Relaxed structures: AgTlI2

One point defect at a time was put into AgTlI2: Tl vacancy; I interstitial; Li interstitial. The perfect cell has 32 atoms. Its lattice was held, and the atoms relaxed.

A neutral Tl vacancy in AgTlI2 (I4/mcm), 32-atom cell, relaxed in r2SCAN:
{"group": "I422", "cell": {"a": 11.903, "c": 15.538}, "sites": [["Ag", "8g", 0.2476, 0.2476, 0.5], ["Ag", "8j", 0.2454, 0.2546, 0.25], ["I", "16k", 0.0703, 0.2538, 0.3756], ["I", "16k", 0.0742, 0.2488, 0.8744], ["Tl", "2a", 0, 0, 0], ["Tl", "4c", 0, 0.5, 0], ["Tl", "4d", 0, 0.5, 0.25], ["Tl", "4e", 0, 0, 0.2684]]}

A neutral Tl vacancy in AgTlI2 (I4/mcm), 32-atom cell, relaxed in PBEsol:
{"group": "I422", "cell": {"a": 11.604, "c": 15.144}, "sites": [["Ag", "8g", 0.2483, 0.2483, 0.5], ["Ag", "8j", 0.2452, 0.2548, 0.25], ["I", "16k", 0.0683, 0.2531, 0.3759], ["I", "16k", 0.072, 0.2486, 0.8741], ["Tl", "2a", 0, 0, 0], ["Tl", "4c", 0, 0.5, 0], ["Tl", "4d", 0, 0.5, 0.25], ["Tl", "4e", 0, 0, 0.2662]]}

A neutral I interstitial in AgTlI2 (I4/mcm), 32-atom cell, spin-polarized, relaxed in r2SCAN:
33
Lattice="-8.4164 0 -7.7689 0 -8.4164 -7.7689 0 -8.4164 7.7689" pbc="T T T"
Tl -8.372 -8.446 -13.71
I -5.759 -9.799 -11.709
I -6.681 -5.944 -10.287
Ag -4.307 -8.318 -9.628
I -6.8 -10.908 -8.03
I -2.675 -9.95 -7.832
I -6.886 -2.651 -7.731
I -5.52 -7.105 -7.217
Tl -4.178 -12.669 -5.941
Ag -8.377 -4.248 -5.893
Tl -8.41 -8.248 -5.803
Tl -4.376 -4.215 -5.803
I -7.377 -13.664 -5.471
Ag -3.873 -8.752 -5.493
I -1.521 -11.103 -3.979
I -2.826 -15.282 -3.94
I -5.834 -10.143 -3.931
I -2.481 -6.79 -3.931
I -1.606 -2.602 -3.872
I -6.983 -5.642 -3.827
Ag -4.169 -8.455 -2.385
Tl -4.035 -12.407 -1.963
Tl -0.218 -8.59 -1.963
Tl -4.193 -4.144 -2.006
Ag -0.078 -12.546 -1.865
Ag -0.246 -3.962 -1.873
I -5.574 -7.051 -0.396
I -1.717 -14.241 -0.261
I -1.557 -5.739 0.038
I -2.748 -9.877 0.054
Ag -0.829 -11.796 1.111
Ag -4.392 -8.232 1.877
Tl -0.064 -8.432 5.762

A neutral I interstitial in AgTlI2 (I4/mcm), 32-atom cell, spin-polarized, relaxed in PBEsol:
33
Lattice="-8.2055 0 -7.5718 0 -8.2055 -7.5718 0 -8.2055 7.5718" pbc="T T T"
Tl -8.146 -8.211 -13.37
I -5.621 -9.573 -11.397
I -6.455 -5.854 -10.015
Ag -4.197 -8.111 -9.362
I -6.59 -10.612 -7.818
I -2.589 -9.72 -7.624
I -6.694 -2.579 -7.559
I -5.353 -6.955 -6.979
Tl -4.097 -12.368 -5.799
Ag -8.148 -4.16 -5.765
Tl -4.245 -4.089 -5.651
I -7.253 -13.261 -5.337
Ag -3.716 -8.592 -5.278
I -1.482 -10.827 -3.9
I -2.735 -14.892 -3.825
I -5.733 -9.928 -3.828
I -2.38 -6.575 -3.828
I -1.586 -2.517 -3.782
I -6.804 -5.505 -3.715
Ag -4.09 -8.218 -2.361
Tl -4.072 -4.044 -1.956
Tl -3.932 -12.088 -1.915
Tl -0.22 -8.376 -1.915
Ag -0.207 -3.896 -1.866
Ag -0.09 -12.218 -1.798
I -5.464 -6.844 -0.38
I -1.696 -13.924 -0.246
I -2.728 -9.58 0.034
I -1.524 -5.614 0.013
Ag -0.851 -11.457 1.006
Tl -0.013 -8.064 1.92
Ag -4.31 -7.998 1.851
Tl -0.059 -8.236 5.616

A neutral Li interstitial in AgTlI2 (I4/mcm), 32-atom cell, relaxed in r2SCAN:
33
Lattice="-8.4164 0 -7.7689 0 -8.4164 -7.7689 0 -8.4164 7.7689" pbc="T T T"
I -6.971 -5.779 -11.614
Tl -8.409 -8.657 -9.657
Ag -4.234 -8.457 -9.683
I -2.679 -10.004 -7.809
I -5.78 -6.903 -7.809
I -6.939 -11.162 -7.724
I -6.893 -2.7 -7.719
Ag -4.082 -8.306 -6.039
Tl -4.148 -12.676 -5.835
Tl -0.017 -8.517 -5.844
Tl -4.294 -4.241 -5.844
I -5.587 -9.811 -3.976
I -1.502 -11.184 -3.906
I -2.761 -6.984 -3.85
I -6.96 -5.726 -3.906
I -5.73 -1.537 -3.874
I -1.555 -2.778 -3.845
Ag -7.367 -11.591 -2.653
Li -1.015 -5.238 -2.667
Tl -4.091 -12.682 -1.905
Ag -0.023 -12.663 -1.925
Tl -4.433 -4.216 -1.888
Ag -4.236 -8.46 -1.822
I -1.54 -14.18 0.018
I -2.704 -9.989 0.039
I -5.766 -6.928 0.039
I -1.558 -5.782 -0.033
Ag -0.034 -12.674 1.935
Ag -4.225 -8.449 1.94
Tl -0.036 -8.372 1.934
Ag -0.055 -4.279 1.856
I -2.733 -6.956 3.896
Tl -0.042 -8.315 5.864

A neutral Li interstitial in AgTlI2 (I4/mcm), 32-atom cell, relaxed in PBEsol:
33
Lattice="-8.2055 0 -7.5718 0 -8.2055 -7.5718 0 -8.2055 7.5718" pbc="T T T"
I -5.597 -9.715 -11.332
I -6.753 -5.688 -11.324
Ag -4.135 -8.253 -9.383
I -2.573 -9.81 -7.616
I -5.692 -6.691 -7.616
I -6.719 -2.631 -7.569
I -6.755 -10.872 -7.506
Ag -3.934 -8.052 -5.966
Tl -4.063 -12.366 -5.666
Tl -0.017 -8.307 -5.695
Tl -4.189 -4.135 -5.695
I -5.416 -9.534 -3.919
I -1.469 -10.9 -3.811
I -2.687 -6.805 -3.771
I -6.782 -5.587 -3.811
I -1.571 -2.665 -3.752
I -2.665 -14.988 -3.741
Ag -7.18 -11.298 -2.685
Li -0.965 -5.083 -2.571
Tl -4.005 -12.35 -1.863
Ag -0.019 -12.343 -1.86
Tl -0.015 -8.428 -1.842
Ag -4.122 -8.24 -1.778
Tl -4.311 -4.133 -1.842
I -1.504 -13.827 0.047
I -2.63 -9.755 0.04
I -5.638 -6.747 0.04
I -1.564 -5.681 0.006
Ag -0.047 -4.165 1.786
Ag -0.021 -12.345 1.948
Ag -4.12 -8.238 1.9
Tl -0.042 -8.181 1.905
Tl -0.027 -8.122 5.709
